Relaxed structures: ZnSnO3

One point defect at a time was put into ZnSnO3: Zn vacancy; Sn vacancy. The perfect cell has 40 atoms. Its lattice was held, and the atoms relaxed.

A neutral Zn vacancy in ZnSnO3 (R32), 40-atom cell, spin-polarized, relaxed in r2SCAN (VASP):
{"group": "R3", "cell": {"a": 10.54, "c": 14.256}, "sites": [["O", "9b", 0.0002, 0.8429, 0.5086], ["O", "9b", 0.0006, 0.3445, 0.4979], ["O", "9b", 0.0041, 0.6489, 0.0025], ["O", "9b", 0.0102, 0.8307, 0.8329], ["O", "9b", 0.0187, 0.2023, 0.3309], ["O", "9b", 0.1483, 0.0038, 0.9987], ["O", "9b", 0.1685, 0.6803, 0.8328], ["O", "9b", 0.1696, 0.4833, 0.3335], ["Sn", "3a", 0, 0, 0.1018], ["Sn", "3a", 0, 0, 0.8938], ["Sn", "9b", 0.0034, 0.5019, 0.8958], ["Sn", "9b", 0.009, 0.5062, 0.1044], ["Zn", "3a", 0, 0, 0.5957], ["Zn", "9b", 0.0024, 0.5019, 0.3899], ["Zn", "9b", 0.0038, 0.5024, 0.6124]]}

A neutral Sn vacancy in ZnSnO3 (R32), 40-atom cell, spin-polarized, relaxed in r2SCAN (VASP):
{"group": "R3", "cell": {"a": 10.54, "c": 14.256}, "sites": [["O", "9b", 0.0016, 0.3451, 0.5034], ["O", "9b", 0.0067, 0.6516, 0.9991], ["O", "9b", 0.0165, 0.1865, 0.3339], ["O", "9b", 0.0237, 0.8195, 0.8287], ["O", "9b", 0.1546, 0.1519, 0.5021], ["O", "9b", 0.1683, 0.4793, 0.3363], ["O", "9b", 0.1691, 0.0188, 0.0021], ["O", "9b", 0.1699, 0.674, 0.8272], ["Sn", "3a", 0, 0, 0.0826], ["Sn", "9b", 0.0025, 0.501, 0.1059], ["Sn", "9b", 0.0048, 0.5038, 0.8972], ["Zn", "3a", 0, 0, 0.3832], ["Zn", "3a", 0, 0, 0.6118], ["Zn", "9b", 0.0034, 0.5058, 0.397], ["Zn", "9b", 0.0229, 0.5081, 0.6092]]}
